Relaxed structures: LiBiTi2O6

In LiBiTi2O6, every Ti atom was replaced by Zr, Hf or Pb. Each began in the structure of LiBiTi2O6, and the atoms and the lattice relaxed within its symmetry.

LiBiHf2O6 (R3), held on the lattice of LiBiTi2O6, relaxed in PBEsol (VASP):
{"group": "R3", "cell": {"a": 5.364, "c": 13.598}, "sites": [["Bi", "3a", 0, 0, 0.2222], ["Hf", "3a", 0, 0, 0.4844], ["Hf", "3a", 0, 0, 0.9934], ["Li", "3a", 0, 0, 0.704], ["O", "9b", 0.0178, 0.3086, 0.0898], ["O", "9b", 0.0212, 0.5982, 0.2537]]}
